Relaxed structures from a DFT study of interstitial Si in C (Fd-3m)

They can include metastable forms and reference structures, such as a clean host or a free molecule. Learned potentials proposed many of the starting structures, and made any amorphous part.

A periodic cell (C280Si, net moment 2 μB), relaxed in r2SCAN:
281
Lattice="0 -7.1195 10.6792 -7.1195 -10.6792 0 10.6792 0 -7.1195" pbc="T T T"
C 4.008 -10.237 -6.68
C 9.338 -1.34 -6.685
C 3.122 -9.35 -5.787
C 4.897 -7.564 -5.785
C 6.672 -5.784 -5.783
C 8.448 -4.005 -5.785
C 8.457 -0.452 -5.789
C 2.229 -10.243 -4.899
C 4.008 -8.453 -4.896
C 5.785 -6.676 -4.894
C 7.561 -4.896 -4.894
C 5.785 -3.114 -4.892
C 9.337 -3.116 -4.899
C 7.564 -1.337 -4.894
C 3.104 -11.124 -4.012
C 1.349 -9.358 -4.007
C 4.891 -9.338 -4.008
C 3.119 -7.564 -4.004
C 6.673 -7.568 -4.003
C 4.896 -5.783 -4.004
C 6.673 -4.006 -4.004
C 4.897 -2.224 -4.002
C 8.45 -2.227 -4.006
C 6.677 -0.448 -4.003
C 2.218 -12.015 -3.118
C 0.448 -10.238 -3.115
C 3.969 -10.208 -3.115
C 5.782 -8.458 -3.111
C 2.22 -8.448 -3.115
C 0.465 -6.68 -3.11
C 4.007 -6.671 -3.115
C 7.561 -6.679 -3.115
C 2.234 -4.893 -3.113
C 5.785 -4.896 -3.114
C 4.009 -3.114 -3.113
C 7.562 -3.117 -3.116
C 5.788 -1.336 -3.113
C 3.105 -12.904 -2.226
C -2.221 -11.124 -2.224
C 1.332 -11.124 -2.225
C 4.836 -11.076 -2.232
C -0.443 -9.346 -2.224
C 3.091 -9.323 -2.226
C 1.338 -7.559 -2.222
C 4.887 -7.558 -2.223
C -0.416 -5.782 -2.204
C 3.117 -5.78 -2.223
C 6.673 -5.787 -2.226
C 1.345 -4.002 -2.22
C 4.897 -4.004 -2.225
C 8.45 -4.008 -2.226
C 3.121 -2.224 -2.223
C 6.676 -2.226 -2.226
C 2.22 -13.798 -1.337
C 0.445 -12.015 -1.337
C 3.984 -12.009 -1.332
C -1.332 -10.234 -1.336
C 2.213 -10.226 -1.335
C 5.67 -10.132 -1.295
C -3.111 -8.451 -1.337
C 7.556 -8.459 -1.331
C 0.442 -8.449 -1.335
C 3.963 -8.416 -1.329
C -1.331 -6.67 -1.333
C 2.217 -6.66 -1.331
C 5.781 -6.673 -1.335
C 0.457 -4.891 -1.323
C 4.008 -4.893 -1.335
C 7.563 -4.9 -1.338
C 2.231 -3.114 -1.334
C 5.788 -3.117 -1.337
C 4.01 -1.335 -1.335
C 1.337 -12.906 -0.451
C -4.004 -7.557 -0.451
C 6.679 -4.008 -0.451
C 3.099 -14.693 -0.44
C 4.835 -12.91 -0.397
C -4.001 -11.127 -0.445
C -0.443 -11.123 -0.449
C 3.1 -11.115 -0.442
C -2.222 -9.341 -0.448
C 1.327 -9.337 -0.445
C 4.819 -9.274 -0.431
C -0.447 -7.56 -0.444
C 6.666 -7.561 -0.44
C 3.091 -7.543 -0.444
C -2.228 -5.781 -0.446
C 1.335 -5.775 -0.438
C 4.894 -5.784 -0.447
C 8.449 -5.791 -0.444
C -0.448 -4.004 -0.447
C 3.119 -4.004 -0.445
C 1.337 -2.227 -0.447
C 4.9 -2.226 -0.448
C 6.423 -10.917 -0.239
C 0.456 -13.798 0.433
C -1.327 -12.016 0.437
C 2.223 -12.012 0.442
C -3.111 -10.232 0.441
C 0.445 -10.231 0.442
C -1.335 -8.452 0.444
C -4.892 -8.447 0.437
C 2.21 -8.443 0.449
C -3.116 -6.672 0.444
C 0.441 -6.669 0.448
C 3.997 -6.67 0.442
C 7.561 -6.678 0.446
C -1.339 -4.892 0.445
C 2.228 -4.893 0.447
C 5.79 -4.899 0.438
C 9.339 -4.902 0.445
C 0.441 -3.114 0.44
C 4.012 -3.118 0.44
C 2.227 -1.337 0.442
C 3.969 -13.794 0.471
C 5.669 -11.971 0.548
C 3.965 -10.212 0.465
C 5.762 -8.429 0.459
C 1.338 -14.69 1.332
C -3.999 -12.906 1.328
C -0.422 -12.908 1.312
C -5.786 -11.123 1.324
C -2.218 -11.124 1.327
C 1.345 -11.121 1.323
C -4.004 -9.332 1.322
C -0.445 -9.341 1.331
C 3.094 -9.33 1.345
C -2.226 -7.563 1.334
C 1.326 -7.559 1.338
C 4.886 -7.551 1.343
C 8.451 -7.565 1.336
C -0.449 -5.781 1.336
C 3.116 -5.791 1.327
C 6.676 -5.787 1.334
C 10.236 -5.787 1.334
C 1.334 -4.004 1.332
C 4.906 -4.011 1.322
C -0.462 -2.226 1.317
C 3.095 -12.905 1.353
C 4.819 -11.108 1.406
C 6.66 -9.304 1.374
C 4.007 -15.576 2.227
C -1.298 -13.8 2.191
C 2.224 -13.799 2.229
C -6.705 -12.018 2.193
C -3.104 -12.018 2.212
C 0.477 -12.015 2.198
C -4.889 -10.213 2.202
C -1.324 -10.237 2.217
C 2.219 -10.227 2.23
C -3.113 -8.455 2.225
C 0.441 -8.452 2.227
C 3.997 -8.445 2.233
C 7.554 -8.438 2.241
C -1.338 -6.674 2.225
C 2.222 -6.674 2.225
C 5.785 -6.673 2.228
C 9.348 -6.678 2.221
C 0.443 -4.892 2.225
C 4.009 -4.916 2.203
C 7.574 -4.902 2.22
C 2.226 -3.114 2.215
C 3.965 -12.005 2.264
C 5.762 -10.218 2.253
C 1.344 -16.47 3.113
C -0.423 -14.695 3.106
C 3.12 -14.687 3.115
C -5.831 -12.889 3.069
C -2.163 -12.917 3.066
C 1.35 -12.909 3.11
C 4.888 -12.899 3.122
C -4.012 -11.101 3.082
C -0.388 -11.127 3.07
C 3.096 -11.119 3.138
C 6.666 -11.117 3.122
C -2.222 -9.35 3.118
C 1.339 -9.336 3.117
C 4.885 -9.333 3.132
C 8.445 -9.343 3.111
C -0.448 -7.563 3.115
C 3.113 -7.558 3.119
C 6.675 -7.557 3.126
C -2.23 -5.787 3.115
C 1.332 -5.786 3.115
C 4.903 -5.792 3.113
C -0.454 -4.007 3.113
C 3.134 -4.037 3.082
C -2.98 -13.899 3.898
C -1.226 -12.017 3.929
C -5.021 -11.904 3.879
C -1.3 -15.605 4.002
C 2.238 -15.582 4.002
C 0.479 -13.809 3.994
C 4.008 -13.795 4.008
C 2.224 -12.013 4.015
C 5.781 -12.012 4.01
C -3.1 -10.257 4.017
C 0.465 -10.228 3.998
C 3.998 -10.228 4.017
C 7.559 -10.233 4.007
C -1.332 -8.455 4.007
C 2.229 -8.448 4.008
C 5.782 -8.448 4.014
C 0.441 -6.677 4.006
C 4.008 -6.674 4.006
C 7.574 -6.681 4.008
C -1.343 -4.9 4.004
C 2.224 -4.904 4.006
C 0.428 -3.118 4.002
C -2.027 -11.112 4.811
C -0.421 -16.482 4.895
C -2.164 -14.729 4.883
C 1.359 -14.696 4.891
Si -4.06 -12.944 4.854
C -0.384 -12.926 4.875
C 3.12 -12.904 4.898
C 1.345 -11.121 4.899
C 4.893 -11.121 4.9
C -4.016 -9.349 4.92
C -0.414 -9.323 4.896
C 3.117 -9.338 4.902
C 6.672 -9.342 4.898
C -2.232 -7.573 4.896
C 1.343 -7.557 4.897
C 4.897 -7.562 4.901
C -0.466 -5.804 4.897
C 3.12 -5.785 4.896
C 1.285 -4.05 4.911
C -2.556 -12.107 5.691
C -3.104 -15.583 5.783
C 0.481 -15.601 5.785
C -1.226 -13.868 5.782
C 2.237 -13.797 5.786
C 0.471 -12.018 5.784
C 4.008 -12.013 5.787
C -1.275 -10.211 5.775
C 2.233 -10.23 5.789
C 4.008 -8.451 5.791
C 0.461 -8.442 5.785
C -1.347 -6.688 5.785
C 2.229 -6.672 5.788
C 5.792 -6.679 5.787
C 0.41 -4.928 5.784
C -5.023 -13.919 5.894
C -3.757 -11.786 6.024
C -2.217 -16.467 6.677
C -4.013 -14.713 6.699
C -0.387 -14.727 6.672
C -2.026 -12.986 6.687
C 1.352 -12.907 6.678
C -0.408 -11.118 6.681
C 3.121 -11.121 6.677
C -2.238 -9.353 6.67
C 1.345 -9.339 6.678
C -0.447 -7.569 6.676
C 3.119 -7.562 6.679
C 1.331 -5.794 6.68
C -3.1 -13.779 7.543
C -3.11 -17.355 7.568
C -4.89 -15.594 7.587
C -1.322 -15.579 7.563
C -1.275 -12.023 7.588
C -3.156 -10.186 7.613
C 0.462 -10.23 7.569
C -1.34 -8.462 7.563
C 2.231 -8.453 7.567
C 0.444 -6.681 7.567
C -2.221 -14.678 8.45
C -2.239 -11.129 8.447
C -4.003 -16.474 8.466
C -5.788 -14.685 8.461
C -4.015 -12.875 8.451
C -0.446 -9.348 8.453
C 1.337 -7.568 8.456
C -4.891 -17.361 9.35
C -4.895 -13.787 9.341
C -3.121 -12.008 9.345
C -1.342 -10.237 9.338
C 0.446 -8.458 9.343
C -5.782 -16.465 10.233
C -0.445 -7.568 10.229

A periodic cell (C280Si, charge -2), relaxed in r2SCAN:
281
Lattice="0 -7.1195 10.6792 -7.1195 -10.6792 0 10.6792 0 -7.1195" pbc="T T T"
C 4.01 -10.237 -6.679
C 9.336 -1.34 -6.686
C 3.124 -9.351 -5.786
C 4.898 -7.565 -5.784
C 6.672 -5.785 -5.783
C 8.447 -4.004 -5.786
C 8.457 -0.45 -5.788
C 2.232 -10.245 -4.897
C 4.011 -8.457 -4.893
C 5.786 -6.678 -4.892
C 7.561 -4.897 -4.895
C 5.785 -3.114 -4.891
C 9.336 -3.118 -4.9
C 7.565 -1.337 -4.894
C 3.108 -11.127 -4.012
C 1.351 -9.359 -4.007
C 4.895 -9.344 -4.003
C 3.121 -7.566 -4.003
C 6.673 -7.573 -3.999
C 4.897 -5.785 -4.004
C 6.673 -4.006 -4.004
C 4.898 -2.223 -4.001
C 8.451 -2.227 -4.006
C 6.678 -0.447 -4.003
C 2.222 -12.018 -3.118
C 0.45 -10.238 -3.114
C 3.976 -10.217 -3.111
C 2.222 -8.451 -3.113
C 5.786 -8.465 -3.104
C 0.466 -6.68 -3.109
C 4.008 -6.673 -3.114
C 7.561 -6.683 -3.113
C 2.235 -4.893 -3.111
C 5.785 -4.897 -3.114
C 4.01 -3.113 -3.112
C 7.563 -3.118 -3.116
C 5.788 -1.335 -3.113
C 3.11 -12.906 -2.227
C -2.22 -11.123 -2.224
C 1.334 -11.126 -2.226
C 4.853 -11.091 -2.23
C -0.442 -9.345 -2.226
C 3.095 -9.328 -2.226
C 1.339 -7.559 -2.222
C 4.887 -7.561 -2.221
C -0.413 -5.776 -2.203
C 3.118 -5.781 -2.223
C 6.673 -5.789 -2.225
C 1.347 -4.001 -2.219
C 4.898 -4.005 -2.224
C 8.451 -4.009 -2.226
C 3.121 -2.223 -2.222
C 6.676 -2.227 -2.226
C 2.223 -13.799 -1.339
C 0.447 -12.016 -1.337
C 3.994 -12.013 -1.335
C -1.331 -10.233 -1.336
C 2.216 -10.229 -1.334
C 5.686 -10.136 -1.275
C 7.557 -8.464 -1.326
C -3.109 -8.447 -1.341
C 0.443 -8.45 -1.335
C 3.961 -8.418 -1.327
C -1.33 -6.668 -1.335
C 2.216 -6.66 -1.33
C 5.781 -6.676 -1.334
C 0.459 -4.891 -1.321
C 4.007 -4.894 -1.334
C 7.563 -4.901 -1.338
C 2.232 -3.114 -1.333
C 5.789 -3.117 -1.337
C 4.011 -1.335 -1.334
C 1.339 -12.906 -0.452
C -4.003 -7.554 -0.454
C 6.679 -4.009 -0.45
C 3.102 -14.693 -0.442
C 4.85 -12.908 -0.411
C -4.001 -11.127 -0.444
C -0.442 -11.124 -0.448
C 3.106 -11.118 -0.445
C -2.223 -9.341 -0.448
C 1.327 -9.339 -0.446
C 4.814 -9.27 -0.431
C -0.448 -7.559 -0.444
C 6.666 -7.564 -0.438
C 3.089 -7.543 -0.447
C -2.227 -5.779 -0.448
C 1.336 -5.774 -0.437
C 4.895 -5.785 -0.447
C 8.449 -5.792 -0.444
C -0.448 -4.002 -0.447
C 3.119 -4.004 -0.445
C 1.336 -2.226 -0.447
C 4.9 -2.227 -0.447
C 6.436 -10.895 -0.214
C 0.455 -13.798 0.433
C -1.327 -12.016 0.439
C 2.226 -12.012 0.441
C -3.11 -10.233 0.442
C 0.446 -10.232 0.442
C -1.335 -8.453 0.445
C -4.889 -8.447 0.437
C 2.208 -8.444 0.449
C -3.115 -6.671 0.443
C 0.441 -6.67 0.448
C 3.995 -6.674 0.439
C 7.56 -6.678 0.447
C -1.339 -4.892 0.444
C 2.227 -4.895 0.446
C 5.789 -4.899 0.439
C 9.34 -4.901 0.443
C 0.44 -3.115 0.439
C 4.011 -3.119 0.441
C 2.228 -1.337 0.443
C 3.975 -13.789 0.464
C 5.685 -11.95 0.546
C 3.965 -10.211 0.466
C 5.758 -8.428 0.461
C 1.338 -14.689 1.333
C -4 -12.908 1.331
C -0.423 -12.909 1.315
C -5.785 -11.124 1.326
C -2.219 -11.127 1.331
C 1.346 -11.123 1.323
C -4.003 -9.335 1.325
C -0.446 -9.344 1.333
C 3.094 -9.331 1.345
C -2.227 -7.564 1.335
C 1.325 -7.561 1.338
C 4.885 -7.55 1.343
C 8.452 -7.563 1.338
C -0.45 -5.782 1.336
C 3.116 -5.796 1.322
C 6.676 -5.786 1.336
C 10.238 -5.785 1.334
C 1.333 -4.005 1.33
C 4.905 -4.013 1.322
C -0.463 -2.225 1.315
C 3.098 -12.905 1.351
C 4.812 -11.106 1.412
C 6.662 -9.299 1.379
C 4.011 -15.572 2.225
C -1.304 -13.798 2.196
C 2.225 -13.797 2.228
C -6.705 -12.024 2.192
C -3.106 -12.022 2.217
C 0.477 -12.015 2.199
C -4.884 -10.219 2.209
C -1.324 -10.24 2.221
C 2.217 -10.227 2.231
C -3.111 -8.46 2.228
C 0.44 -8.454 2.227
C 3.996 -8.446 2.233
C 7.552 -8.433 2.245
C -1.338 -6.675 2.225
C 2.22 -6.676 2.223
C 5.783 -6.671 2.23
C 9.348 -6.675 2.222
C 0.442 -4.894 2.224
C 4.003 -4.923 2.195
C 7.573 -4.9 2.222
C 2.224 -3.12 2.212
C 3.963 -12.002 2.266
C 5.758 -10.215 2.256
C 1.344 -16.468 3.114
C -0.426 -14.692 3.109
C 3.122 -14.686 3.115
C -5.829 -12.894 3.066
C -2.178 -12.925 3.075
C 1.349 -12.909 3.112
C 4.888 -12.897 3.12
C -4.015 -11.115 3.094
C -0.39 -11.132 3.074
C 3.093 -11.12 3.141
C 6.665 -11.116 3.12
C -2.222 -9.357 3.124
C 1.339 -9.338 3.118
C 4.884 -9.332 3.134
C 8.444 -9.34 3.111
C -0.45 -7.566 3.117
C 3.113 -7.559 3.119
C 6.675 -7.552 3.129
C -2.231 -5.79 3.116
C 1.331 -5.788 3.114
C 4.901 -5.791 3.112
C -0.454 -4.008 3.113
C 3.131 -4.048 3.071
C -3.017 -13.917 3.88
C -1.231 -12.014 3.943
C -5.015 -11.933 3.873
C -1.306 -15.599 4.005
C 2.239 -15.58 4.004
C 0.476 -13.805 3.998
C 4.01 -13.794 4.008
C 2.222 -12.012 4.018
C 5.78 -12.011 4.009
C -3.098 -10.272 4.038
C 0.465 -10.227 4
C 3.997 -10.228 4.019
C 7.558 -10.232 4.006
C -1.332 -8.459 4.009
C 2.228 -8.448 4.008
C 5.781 -8.446 4.016
C 0.44 -6.679 4.005
C 4.007 -6.673 4.006
C 7.573 -6.677 4.011
C -1.344 -4.902 4.003
C 2.221 -4.906 4
C 0.431 -3.121 3.999
C -2.015 -11.116 4.839
C -0.423 -16.477 4.896
C -2.179 -14.72 4.876
C 1.359 -14.695 4.892
Si -3.996 -12.895 4.904
C -0.387 -12.923 4.878
C 3.12 -12.904 4.899
C 1.344 -11.12 4.902
C 4.893 -11.121 4.901
C -4.012 -9.361 4.93
C -0.412 -9.322 4.902
C 3.117 -9.337 4.904
C 6.672 -9.341 4.898
C -2.233 -7.577 4.9
C 1.344 -7.555 4.899
C 4.896 -7.559 4.901
C -0.467 -5.807 4.898
C 3.119 -5.781 4.895
C 1.287 -4.054 4.908
C -2.583 -12.133 5.664
C -3.106 -15.576 5.78
C 0.482 -15.6 5.787
C -1.23 -13.855 5.786
C 2.238 -13.797 5.788
C 0.469 -12.016 5.787
C 4.008 -12.013 5.788
C -1.27 -10.209 5.775
C 2.233 -10.229 5.79
C 0.465 -8.44 5.785
C 4.008 -8.449 5.791
C -1.348 -6.69 5.785
C 2.231 -6.669 5.786
C 5.792 -6.676 5.788
C 0.41 -4.929 5.779
C -5.019 -13.924 5.865
C -3.81 -11.785 6.038
C -2.217 -16.462 6.674
C -4.016 -14.7 6.685
C -0.388 -14.724 6.668
C -2.012 -12.958 6.683
C 1.352 -12.906 6.679
C -0.407 -11.115 6.685
C 3.121 -11.121 6.678
C -2.235 -9.353 6.675
C 1.347 -9.337 6.68
C -0.446 -7.568 6.677
C 3.12 -7.559 6.679
C 1.332 -5.79 6.678
C -3.097 -13.756 7.527
C -3.108 -17.351 7.567
C -4.885 -15.586 7.581
C -1.321 -15.575 7.561
C -1.269 -12.023 7.591
C -3.155 -10.175 7.623
C 0.463 -10.229 7.57
C -1.339 -8.461 7.563
C 2.233 -8.451 7.567
C 0.446 -6.679 7.566
C -2.22 -14.672 8.444
C -4.011 -12.865 8.44
C -2.236 -11.125 8.447
C -4.002 -16.469 8.463
C -5.785 -14.679 8.457
C -0.445 -9.347 8.453
C 1.338 -7.566 8.457
C -4.889 -17.358 9.349
C -4.891 -13.78 9.336
C -3.12 -12.004 9.341
C -1.342 -10.236 9.338
C 0.446 -8.457 9.343
C -5.78 -16.463 10.233
C -0.445 -7.566 10.23

A periodic cell (C280Si, charge -1, net moment 1 μB), relaxed in r2SCAN:
281
Lattice="0 -7.1195 10.6792 -7.1195 -10.6792 0 10.6792 0 -7.1195" pbc="T T T"
C 4.009 -10.236 -6.679
C 9.339 -1.339 -6.683
C 3.122 -9.349 -5.786
C 4.897 -7.564 -5.785
C 6.672 -5.784 -5.783
C 8.45 -4.004 -5.784
C 8.458 -0.45 -5.787
C 2.231 -10.243 -4.897
C 4.009 -8.454 -4.895
C 5.785 -6.676 -4.893
C 7.562 -4.896 -4.894
C 5.785 -3.114 -4.891
C 9.339 -3.117 -4.898
C 7.566 -1.337 -4.893
C 3.108 -11.126 -4.011
C 1.349 -9.357 -4.007
C 4.893 -9.341 -4.006
C 3.119 -7.564 -4.004
C 6.673 -7.569 -4.002
C 4.896 -5.783 -4.005
C 6.674 -4.006 -4.004
C 4.897 -2.224 -4.002
C 8.453 -2.227 -4.005
C 6.677 -0.447 -4.003
C 2.223 -12.016 -3.117
C 0.449 -10.237 -3.115
C 3.976 -10.213 -3.113
C 5.784 -8.459 -3.109
C 2.22 -8.45 -3.115
C 0.461 -6.679 -3.111
C 4.006 -6.671 -3.116
C 7.562 -6.68 -3.114
C 2.232 -4.892 -3.113
C 5.785 -4.896 -3.115
C 4.009 -3.114 -3.113
C 7.564 -3.118 -3.116
C 5.788 -1.336 -3.113
C 3.112 -12.905 -2.227
C -2.221 -11.124 -2.225
C 1.334 -11.125 -2.226
C 4.852 -11.086 -2.232
C -0.443 -9.345 -2.226
C 3.094 -9.327 -2.227
C 1.336 -7.559 -2.223
C 4.887 -7.559 -2.223
C -0.418 -5.778 -2.205
C 3.116 -5.781 -2.225
C 6.674 -5.787 -2.226
C 1.344 -4.002 -2.221
C 4.897 -4.005 -2.226
C 8.453 -4.008 -2.227
C 3.12 -2.224 -2.223
C 6.677 -2.226 -2.226
C 2.224 -13.798 -1.338
C 0.447 -12.015 -1.338
C 3.996 -12.011 -1.334
C -1.332 -10.233 -1.336
C 2.216 -10.229 -1.335
C 5.68 -10.129 -1.286
C 7.557 -8.458 -1.328
C -3.111 -8.45 -1.338
C 0.442 -8.45 -1.336
C 3.964 -8.418 -1.33
C -1.332 -6.669 -1.334
C 2.216 -6.662 -1.332
C 5.781 -6.674 -1.336
C 0.457 -4.892 -1.324
C 4.007 -4.894 -1.336
C 7.565 -4.899 -1.338
C 2.231 -3.115 -1.335
C 5.789 -3.117 -1.338
C 4.01 -1.335 -1.335
C 1.34 -12.906 -0.452
C -4.004 -7.556 -0.451
C 6.68 -4.009 -0.452
C 3.104 -14.692 -0.442
C 4.851 -12.91 -0.406
C -4.001 -11.127 -0.444
C -0.443 -11.124 -0.449
C 3.106 -11.118 -0.444
C -2.223 -9.341 -0.448
C 1.327 -9.339 -0.446
C 4.821 -9.272 -0.431
C -0.448 -7.561 -0.444
C 6.667 -7.56 -0.439
C 3.091 -7.546 -0.449
C -2.227 -5.779 -0.446
C 1.335 -5.776 -0.44
C 4.895 -5.785 -0.449
C 8.45 -5.791 -0.444
C -0.448 -4.003 -0.446
C 3.119 -4.005 -0.447
C 1.337 -2.227 -0.447
C 4.9 -2.227 -0.449
C 6.441 -10.89 -0.214
C 0.456 -13.798 0.432
C -1.327 -12.017 0.437
C 2.225 -12.012 0.441
C -3.111 -10.232 0.441
C 0.445 -10.233 0.442
C -1.335 -8.453 0.444
C -4.891 -8.447 0.437
C 2.209 -8.446 0.448
C -3.116 -6.671 0.444
C 0.441 -6.671 0.447
C 3.996 -6.676 0.436
C 7.562 -6.676 0.447
C -1.338 -4.892 0.445
C 2.227 -4.897 0.443
C 5.79 -4.899 0.436
C 9.341 -4.9 0.444
C 0.442 -3.116 0.439
C 4.011 -3.12 0.439
C 2.228 -1.338 0.442
C 3.975 -13.792 0.466
C 3.967 -10.212 0.465
C 5.763 -8.427 0.461
C 5.679 -11.962 0.551
C 1.338 -14.689 1.332
C -4 -12.909 1.328
C -0.423 -12.91 1.312
C -5.785 -11.123 1.325
C -2.219 -11.127 1.328
C 1.344 -11.123 1.324
C -4.004 -9.333 1.323
C -0.447 -9.344 1.332
C 3.095 -9.331 1.345
C -2.226 -7.564 1.335
C 1.325 -7.562 1.337
C 4.886 -7.552 1.342
C 8.453 -7.562 1.339
C -0.449 -5.783 1.335
C 3.116 -5.8 1.318
C 6.676 -5.786 1.335
C 10.238 -5.785 1.334
C 1.334 -4.006 1.328
C 4.905 -4.015 1.319
C -0.46 -2.226 1.318
C 3.097 -12.905 1.352
C 4.82 -11.106 1.409
C 6.665 -9.296 1.383
C 4.009 -15.574 2.226
C -1.303 -13.8 2.192
C 2.224 -13.797 2.228
C -6.701 -12.021 2.194
C -3.106 -12.021 2.212
C 0.474 -12.016 2.2
C -4.887 -10.216 2.205
C -1.326 -10.24 2.219
C 2.218 -10.228 2.231
C -3.113 -8.457 2.226
C 0.439 -8.454 2.227
C 3.997 -8.446 2.232
C 7.555 -8.431 2.248
C -1.338 -6.675 2.225
C 2.221 -6.678 2.221
C 5.784 -6.673 2.229
C 9.349 -6.675 2.222
C 0.443 -4.895 2.223
C 4.004 -4.929 2.189
C 7.573 -4.9 2.221
C 2.226 -3.122 2.209
C 3.965 -12.004 2.265
C 5.763 -10.215 2.256
C 1.344 -16.468 3.114
C -0.427 -14.694 3.106
C 3.12 -14.685 3.116
C -5.822 -12.893 3.069
C -2.178 -12.927 3.068
C 1.347 -12.909 3.111
C 4.887 -12.898 3.122
C -4.014 -11.108 3.086
C -0.395 -11.13 3.075
C 3.095 -11.12 3.139
C 6.666 -11.115 3.123
C -2.224 -9.353 3.122
C 1.337 -9.339 3.118
C 4.885 -9.332 3.134
C 8.447 -9.34 3.114
C -0.449 -7.566 3.116
C 3.113 -7.561 3.118
C 6.676 -7.553 3.129
C -2.229 -5.788 3.115
C 1.332 -5.79 3.113
C 4.902 -5.795 3.109
C 3.133 -4.057 3.062
C -0.451 -4.007 3.113
C -3.011 -13.932 3.866
C -1.241 -12.016 3.94
C -5.007 -11.923 3.878
C -1.304 -15.603 4.002
C 2.238 -15.58 4.004
C 0.473 -13.806 3.996
C 4.008 -13.794 4.008
C 2.221 -12.012 4.017
C 5.781 -12.011 4.01
C -3.1 -10.259 4.024
C 0.461 -10.229 4
C 3.998 -10.228 4.018
C 7.56 -10.231 4.008
C -1.333 -8.457 4.008
C 2.227 -8.449 4.008
C 5.782 -8.447 4.016
C 0.441 -6.679 4.005
C 4.008 -6.676 4.005
C 7.574 -6.677 4.011
C -1.341 -4.9 4.003
C 2.224 -4.909 3.998
C 0.435 -3.12 4
C -2.038 -11.112 4.836
C -0.423 -16.479 4.896
C -2.178 -14.728 4.873
C 1.356 -14.694 4.891
Si -3.993 -12.924 4.877
C -0.394 -12.923 4.877
C 3.118 -12.904 4.898
C 1.342 -11.121 4.901
C 4.893 -11.121 4.901
C -4.014 -9.349 4.923
C -0.416 -9.323 4.901
C 3.116 -9.338 4.903
C 6.673 -9.341 4.899
C -2.232 -7.573 4.898
C 1.342 -7.557 4.897
C 4.896 -7.561 4.901
C -0.464 -5.804 4.897
C 3.119 -5.786 4.893
C 1.294 -4.052 4.907
C -2.599 -12.145 5.65
C -3.106 -15.582 5.78
C 0.478 -15.598 5.785
C -1.241 -13.857 5.783
C 2.235 -13.796 5.786
C 0.465 -12.017 5.786
C 4.007 -12.013 5.787
C -1.281 -10.208 5.777
C 2.231 -10.23 5.789
C 4.007 -8.451 5.791
C 0.462 -8.442 5.785
C -1.346 -6.687 5.785
C 2.23 -6.672 5.786
C 5.791 -6.678 5.788
C 0.414 -4.927 5.78
C -5.011 -13.921 5.875
C -3.821 -11.779 6.037
C -2.218 -16.465 6.675
C -4.015 -14.71 6.692
C -0.394 -14.722 6.668
C -2.037 -12.962 6.684
C 1.348 -12.905 6.677
C -0.414 -11.116 6.683
C 3.12 -11.121 6.677
C -2.234 -9.347 6.676
C 1.345 -9.338 6.679
C -0.445 -7.567 6.677
C 3.119 -7.561 6.678
C 1.332 -5.792 6.679
C -3.101 -13.771 7.54
C -3.11 -17.354 7.567
C -4.887 -15.591 7.584
C -1.324 -15.576 7.561
C -1.282 -12.02 7.59
C -3.146 -10.171 7.627
C 0.46 -10.23 7.569
C -1.338 -8.458 7.565
C 2.231 -8.453 7.567
C 0.446 -6.679 7.566
C -2.223 -14.674 8.447
C -4.003 -16.472 8.465
C -5.786 -14.682 8.459
C -4.014 -12.871 8.451
C -2.235 -11.123 8.452
C -0.445 -9.346 8.454
C 1.338 -7.567 8.456
C -4.89 -17.359 9.35
C -4.894 -13.784 9.341
C -3.12 -12.005 9.346
C -1.34 -10.234 9.341
C 0.446 -8.457 9.344
C -5.781 -16.463 10.233
C -0.444 -7.566 10.23
